Cubic Co4Mn3Al from first principles

Co4Mn3Al was modelled from NiAl (Pm-3m) by replacing 75% of the Al by Mn in an ordered pattern, then replacing Ni by Co.

Structure relaxed by PBEsol in our DFT code. Relaxed separately: the machine-learned potential MACE-MPA-0, r2SCAN (our DFT code) and optB88-vdW (VASP).

Computing times, on virtual CPUs of a shared Intel Xeon (Granite Rapids) server
Method | k-points | One run
PBEsol (our DFT code) | 9×9×9 | 1.8 min on 1 CPU
optB88-vdW (VASP) | 9×9×9 | not given
r2SCAN (our DFT code) | 9×9×9 | 2.3 min on 1 CPU
MACE-MPA-0 | n/a | under 1 s on 1 CPU
One run is the wall time to compute the 8-atom cell from scratch, at fixed geometry with those k-points, plus any analysis of its bands, orbitals and charges, which differs between methods.

The density of states is a broadened average over interpolated bands, and can be 20% or more from the value at the Fermi level itself. The formation energy's elemental references include antiferromagnetic fcc Mn. The spins were started parallel, and another order may lie lower.

The crystal is cubic, Im-3m (No. 229), with a = 5.618 Å. Its sites are Mn 6b (0, 0, 1/2); Al 2a (0, 0, 0); Co 8c (1/4, 1/4, 1/4).

At 0 K, PBEsol finds no imaginary vibration at the zone centre.

Formation energy (eV/atom): PBEsol gives −0.160, MACE-MPA-0 gives −0.197, r2SCAN gives −0.262
Spin moment per atom (μB): PBEsol gives 1.50, r2SCAN gives 1.51, optB88-vdW gives 1.51
Volume per atom (Å³): PBEsol gives 11.08, MACE-MPA-0 gives 11.79, r2SCAN gives 11.40, optB88-vdW gives 11.44
Bulk modulus (GPa): PBEsol gives 222, MACE-MPA-0 gives 185
Density of states at E_F (states/eV per atom): PBEsol gives 0.58, r2SCAN gives 0.53, optB88-vdW gives 0.60
Shear modulus (GPa): PBEsol gives 118, MACE-MPA-0 gives 106
Highest phonon at Γ (cm⁻¹): PBEsol gives 387, MACE-MPA-0 gives 365

It has no band gap in PBEsol, and the states at the Fermi level are mainly Mn d and Co d.